Relaxed structures: ZnGeAs2

The amount of Na in ZnGeAs2 was varied, by putting it in place of one Ge atom in cells of 32 and 16 atoms. In each cell the atoms and the lattice relaxed.

Na substituting for Ge in ZnGeAs2 (I-42d), 12.5% Na, relaxed in r2SCAN (VASP):
32
Lattice="5.668 5.631 0 -5.618 5.581 0 -5.643 -0.025 11.5489" pbc="T T T"
As -1.474 1.306 1.308
As 1.499 4.3 1.308
As -4.129 4.216 1.372
As -1.464 6.971 1.372
Zn 0.012 2.803 2.41
Zn 0.037 8.409 2.681
Ge 2.847 5.618 2.866
Na -2.797 5.593 3.46
As 1.422 7.024 4.28
As -1.347 9.794 4.28
As -0.867 3.687 4.587
As -4.726 7.5 4.587
Zn -2.804 2.691 5.806
Ge 0.215 5.525 5.828
Ge -5.808 5.661 5.828
Zn -2.789 8.496 5.806
As -4.239 4.233 7.097
As -1.354 6.954 7.097
As -7.159 6.927 7.398
As -4.053 9.841 7.398
Zn -2.797 5.593 8.528
Ge -5.631 2.778 8.571
Ge -5.606 8.384 8.623
Zn -8.44 5.568 8.927
As -1.402 4.236 9.983
As -4.191 6.951 9.983
As -4.286 1.448 10.154
As -6.975 4.108 10.154
Zn -5.627 5.696 11.498
Ge -8.346 8.405 11.478
Ge -2.865 8.363 11.478
Zn -5.584 11.072 11.498

Na substituting for Ge in ZnGeAs2 (I-42d), 12.5% Na, relaxed in PBEsol (GPAW):
32
Lattice="5.6434 5.6073 0 -5.5984 5.5623 0 -5.6209 -0.0225 11.543" pbc="T T T"
As -1.46 1.297 1.304
As 1.482 4.288 1.304
As -4.099 4.232 1.383
As -1.477 6.915 1.383
Zn 0.011 2.792 2.417
Zn 0.034 8.377 2.645
Ge 2.833 5.596 2.869
Na -2.788 5.573 3.507
As 1.403 7.024 4.265
As -1.335 9.73 4.265
As -0.869 3.666 4.589
As -4.707 7.481 4.589
Zn -2.802 2.685 5.795
Ge 0.216 5.512 5.821
Ge -5.792 5.635 5.821
Zn -2.774 8.461 5.795
As -4.208 4.223 7.093
As -1.368 6.924 7.093
As -7.161 6.898 7.39
As -4.014 9.811 7.39
Zn -2.788 5.573 8.534
Ge -5.61 2.77 8.553
Ge -5.587 8.355 8.596
Zn -8.409 5.551 8.946
As -1.396 4.224 9.975
As -4.18 6.923 9.975
As -4.289 1.434 10.156
As -6.93 4.106 10.156
Zn -5.599 5.687 11.494
Ge -2.855 8.34 11.471
Ge -8.32 8.369 11.471
Zn -5.575 11.022 11.494

Na substituting for Ge in ZnGeAs2 (I-42d), 25% Na, relaxed in r2SCAN (VASP):
16
Lattice="-2.8104 2.843 6.0334 2.8104 -2.843 6.0334 5.5034 5.5686 0" pbc="T T T"
Zn 5.498 5.563 0.024
Zn -0.029 2.814 3.047
Zn 5.533 2.755 3.377
As 4.05 4.157 4.477
As 1.215 1.481 4.756
Ge 5.369 5.511 6.011
Ge 0.076 5.685 6.011
Zn 2.757 2.79 6.058
As 1.854 4.68 7.331
As 3.591 6.516 7.331
As 1.39 -1.389 7.513
As 4.173 1.33 7.513
Na -0.029 2.814 8.831
Ge 5.533 2.755 8.988
As 4.205 4.196 10.51
As 1.537 1.303 10.789

Na substituting for Ge in ZnGeAs2 (I-42d), 25% Na, relaxed in PBEsol (GPAW) (doubtful: this method may have relaxed the cell to another structure than the given one):
16
Lattice="-2.7912 2.826 6.1188 2.7912 -2.826 6.1188 5.5103 5.5793 0" pbc="T T T"
Na 2.773 -0.018 3.246
Zn 5.528 2.771 3.5
As 4.014 4.201 4.518
As 0.919 1.819 4.913
Zn 2.759 2.858 6.125
Ge 0.17 5.628 6.079
Ge 5.304 5.566 6.079
Zn 2.715 8.337 6.125
As 4.177 1.354 7.472
As 6.879 4.189 7.472
As 1.889 4.666 7.515
As 3.585 6.529 7.515
Zn 2.773 -0.018 8.892
Ge 5.528 2.771 9.018
As 4.251 4.168 10.637
As 1.837 0.97 11.032
